Computed properties of Cs2PbSnI4Br2 (Pmmm)

This crystal was modelled from Cs2PbSnBr6 (P4/mmm; itself made from CsPbBr3 by substitution) by replacing 66.7% of the Br by I in an ordered pattern.

Method
The geometry is from PBEsol (GPAW, 550 eV cutoff) under symmetry constraints. Single-point runs followed with the hybrid HSE03 (VASP). Values from the machine-learned potential SevenNet-l3i5 follow a separate relaxation.

Computing times, on virtual CPUs of a shared server
Method | k-points | One run
PBEsol (GPAW) | 5×5×3 | 6.7 min on 2 CPUs
r2SCAN (VASP) | 5×5×3 | not given
HSE03 (VASP) | 3×3×1 | not given
SevenNet-l3i5 | n/a | under 1 s on 1 CPU
One run is the wall time to compute the 10-atom cell from scratch, at fixed geometry with those k-points, plus any analysis of its bands, orbitals and charges, which differs between methods.

A machine-learned potential finds that this structure, once disturbed, distorts and gains at least 26 meV per atom. Spin-orbit coupling is left out of the properties listed below, though the crystal holds I and Pb. The formation energy's elemental references include the Br2 molecule and the I2 molecule.

Structure
The crystal is orthorhombic (Pmmm). Its primitive cell in extended XYZ format, in Å:
10
Lattice="5.9925 0 0 0 6.0293 0 0 0 12.403" pbc="T T T"
I 2.996 0 6.202
I 2.996 3.015 9.338
I 2.996 3.015 3.065
I 0 3.015 0
Br 0 3.015 6.202
Br 2.996 0 0
Sn 2.996 3.015 0
Cs 0 0 9.347
Cs 0 0 3.056
Pb 2.996 3.015 6.202

Stability
At 0 K, SevenNet-l3i5 finds it unstable, with imaginary vibration at the zone centre (down to 96i cm⁻¹).

Properties
Band gap (eV): PBEsol gives 0.47, HSE03 gives 0.83
Formation energy (eV/atom): PBEsol gives −1.222, SevenNet-l3i5 gives −1.168
Volume per atom (Å³): PBEsol gives 44.81, SevenNet-l3i5 gives 47.97
Bulk modulus (GPa): SevenNet-l3i5 gives 18

In PBEsol the gap is direct; the valence edge is mainly I p and Sn s. Local-orbital revPBE+D3(BJ) in the program SIESTA disagrees on the formation energy, giving −1.585 eV/atom.